Cd2Al2O5 (Ima2)

Cd2Al2O5 was built from Ca2Al2O5 (Ima2) by replacing Ca by Cd.

How was it computed?
The geometry is from r2SCAN (our DFT code, 500 eV cutoff) under symmetry constraints. Single-point runs followed with the hybrid HSE06 (our DFT code). Values from PBEsol (our DFT code) follow a separate relaxation.

Computing times, on virtual CPUs of a shared AMD EPYC server
Method | k-points | One run
r2SCAN (our DFT code) | 4×4×4 | 54 s on 1 CPU
PBEsol (our DFT code) | 4×4×4 | 39 s on 1 CPU
MS1 (VASP) | 4×4×4 | not given
r2SCAN+D3(BJ) (our DFT code) | 4×4×4 | 28 s on 1 CPU
DD-r2SCANH (VASP) | 2×2×2 | not given
HSE06 (our DFT code) | 3×3×3 | 98 s on 1 CPU
One run is the wall time to compute the 18-atom cell from scratch, at fixed geometry with those k-points, plus any analysis of its bands, orbitals and charges, which differs between methods. One run of DD-r2SCANH (VASP) leaves out the run for its permittivity. Semilocal runs correct the energies, forces and stresses of HSE06 (our DFT code) for a coarse k-mesh, and a single run's time leaves them out.

The HSE06 k-mesh is coarse, which can put its gap about 0.05 eV off.

Where are the atoms?
The crystal is orthorhombic (Ima2). Its primitive cell in extended XYZ format, in Å:
18
Lattice="0 0 5.3135 0 5.404 0 -6.9414 2.702 2.6567" pbc="T T T"
O -3.471 6.21 4.593
O -3.471 1.896 1.936
O -6.66 6.734 3.945
O -0.281 1.372 1.288
O -0.281 1.33 3.945
O -6.66 6.776 6.602
O -4.986 3.128 5.146
O -1.955 4.978 2.489
O -1.955 3.128 5.146
O -4.986 4.978 2.489
Al 0 0 2.619
Al 0 2.702 5.276
Al -3.471 5.758 2.851
Al -3.471 2.348 5.508
Cd -5.412 2.814 2.707
Cd -1.529 5.292 5.363
Cd -1.529 2.814 2.707
Cd -5.412 5.292 5.363

What does the calculation predict?
Property | r2SCAN | HSE06 | PBEsol
Band gap (eV) | 1.63 | 2.53 | 1.05
Formation energy (eV/atom) | −2.333 | n/a | −2.125
Volume per atom (Å³) | 11.07 | n/a | 11.06
Harmonic-mean electron mass (m_e) | 0.287 | 0.294 | 0.264

In r2SCAN the gap is direct; the valence edge is mainly O p; the conduction edge is mainly Cd s and O s. The hybrid DD-r2SCANH in the program VASP disagrees on the band gap, giving 3.71 eV. RPA@r2SCAN in the program VASP has no result, as it didn't converge within the allowed steps.

What is known of its stability?
At 0 K, r2SCAN finds it unstable, with imaginary vibration at the zone centre (down to 94i cm⁻¹).